Relaxed structures: CuSe

A uniaxial stress strained CuSe along [0001]. Positive strain is tensile. The atoms and the rest of the lattice relaxed, so that the only stress is the imposed one.

CuSe (P63/mmc), unstable to distortion according to a learned potential, relaxed in PBEsol (GPAW):
{"group": "P6_3/mmc", "cell": {"a": 3.968, "c": 17.206}, "sites": [["Cu", "2d", "1/3", "2/3", 0.75], ["Cu", "4f", "1/3", "2/3", 0.108], ["Se", "2c", "1/3", "2/3", 0.25], ["Se", "4e", 0, 0, 0.07]]}

CuSe (P63/mmc), -2% uniaxial strain along [0001], relaxed in PBEsol (GPAW):
{"group": "P6_3/mmc", "cell": {"a": 3.98, "c": 16.862}, "sites": [["Cu", "2d", "1/3", "2/3", 0.75], ["Cu", "4f", "1/3", "2/3", 0.1068], ["Se", "2c", "1/3", "2/3", 0.25], ["Se", "4e", 0, 0, 0.0709]]}

CuSe (P63/mmc), -1% uniaxial strain along [0001], relaxed in PBEsol (GPAW):
{"group": "P6_3/mmc", "cell": {"a": 3.974, "c": 17.034}, "sites": [["Cu", "2d", "1/3", "2/3", 0.75], ["Cu", "4f", "1/3", "2/3", 0.1074], ["Se", "2c", "1/3", "2/3", 0.25], ["Se", "4e", 0, 0, 0.0704]]}

CuSe (P63/mmc), +1% uniaxial strain along [0001], relaxed in PBEsol (GPAW):
{"group": "P6_3/mmc", "cell": {"a": 3.963, "c": 17.379}, "sites": [["Cu", "2d", "1/3", "2/3", 0.75], ["Cu", "4f", "1/3", "2/3", 0.1085], ["Se", "2c", "1/3", "2/3", 0.25], ["Se", "4e", 0, 0, 0.0695]]}

CuSe (P63/mmc), +2% uniaxial strain along [0001], relaxed in PBEsol (GPAW):
{"group": "P6_3/mmc", "cell": {"a": 3.958, "c": 17.551}, "sites": [["Cu", "2d", "1/3", "2/3", 0.75], ["Cu", "4f", "1/3", "2/3", 0.1089], ["Se", "2c", "1/3", "2/3", 0.25], ["Se", "4e", 0, 0, 0.0691]]}

CuSe (P63/mmc), +2% uniaxial strain along [0001], other dimensions held, relaxed in PBEsol (GPAW):
{"group": "P6_3/mmc", "cell": {"a": 3.968, "c": 17.551}, "sites": [["Cu", "2d", "1/3", "2/3", 0.75], ["Cu", "4f", "1/3", "2/3", 0.1088], ["Se", "2c", "1/3", "2/3", 0.25], ["Se", "4e", 0, 0, 0.0691]]}
